SrCaW2O8 (P2)

This crystal was modelled from SrWO4 (P2/c; itself a constructed crystal) by replacing 50% of the Sr by Ca in an ordered pattern.

How was it computed?
PBEsol: plane-wave DFT (Quantum ESPRESSO), gave the structure
HSE06: hybrid DFT (VASP), at the PBEsol geometry
PET-OMat-S+D3(BJ): machine-learned potential, relaxed for itself

Computing times, on virtual CPUs of a shared AMD EPYC server
Method | k-points | One run
PBEsol (Quantum ESPRESSO) | 5×4×5 | 2.8 min on 6 CPUs
r2SCAN (VASP) | 5×4×5 | not given
HSE06 (VASP) | 3×3×3 | not given
DD-r2SCANH (VASP) | 3×3×3 | not given
HSE06+BSE (VASP) | 4×4×4 | not given
PET-OMat-S+D3(BJ) | n/a | under 1 s on 1 CPU
One run is the wall time to compute the 12-atom cell from scratch, at fixed geometry with those k-points, plus any analysis of its bands, orbitals and charges, which differs between methods. One run of DD-r2SCANH (VASP) leaves out the run for its permittivity. The time of a method with +BSE in its name includes its semilocal bands and screening, but not the run whose gap it borrows.

Spin-orbit coupling is left out of the properties listed below, though the crystal holds W.

Where are the atoms?
The crystal is monoclinic (P2). Its primitive cell in POSCAR format:
SrCaW2O8
1.0
-0.4832 0 -5.2549
0 5.7367 0
5.2506 0 -0.0188
O Ca Sr W
8 1 1 2
Direct
0.2669 0.12 0.1107
0.7345 0.8865 0.8718
0.7331 0.12 0.3893
0.2655 0.8865 0.6282
0.2858 0.4197 0.5121
0.7007 0.5751 0.4869
0.7142 0.4197 0.9879
0.2993 0.5751 0.0131
0 0.225 0.75
0 0.7723 0.25
0.5 0.6799 0.75
0.5 0.3201 0.25

What does the calculation predict?
Method | Band gap (eV) | Formation energy (eV/atom) | Volume per atom (Å³) | Bulk modulus (GPa)
PBEsol | 3.28 | −2.664 | 13.19 | 82
HSE06 | 4.76 | n/a | n/a | n/a
PET-OMat-S+D3(BJ) | n/a | n/a | 13.81 | 85

In PBEsol the gap is indirect; the valence edge is mainly O p; the conduction edge is mainly W d. SOGGA11 in the program VASP has no result, as it relaxes the crystal to another structure. Excitons were added by the Bethe-Salpeter equation (HSE06+BSE, in VASP), on PBEsol bands moved rigidly to the gap of HSE06. In tests, such excitons' binding energies lay up to 35% above those of published calculations. The ions are held still. In a polar crystal their screening weakens the real binding, at times severalfold if it is well under 1 eV. The equation's k-mesh and limited bands can put its refractive index 5% off, or 10% near the absorption edge. HSE06's gap is often 1 to 3 eV too narrow in a wide-gap crystal, and about 1 eV in a thin film, which puts the excitons too low by as much, and an index up to 15% too high. In HSE06+BSE, the lowest direct exciton's binding energy is 1.40 eV, the lowest bright exciton's energy is 4.12 eV and the mean refractive index at 589 nm is 2.13. The binding energy counts from the smallest direct gap, and that exciton is dark or weak.

What has been measured?
A sample of this composition has been made, with a cell that fits I41/a (Culver et al., 2015).

What is known of its stability?
At 0 K, PBEsol finds no imaginary vibration at the zone centre. Its PBEsol energy of mixing from SrWO4 and CaWO4 in the P2/c structure is +8 meV/atom.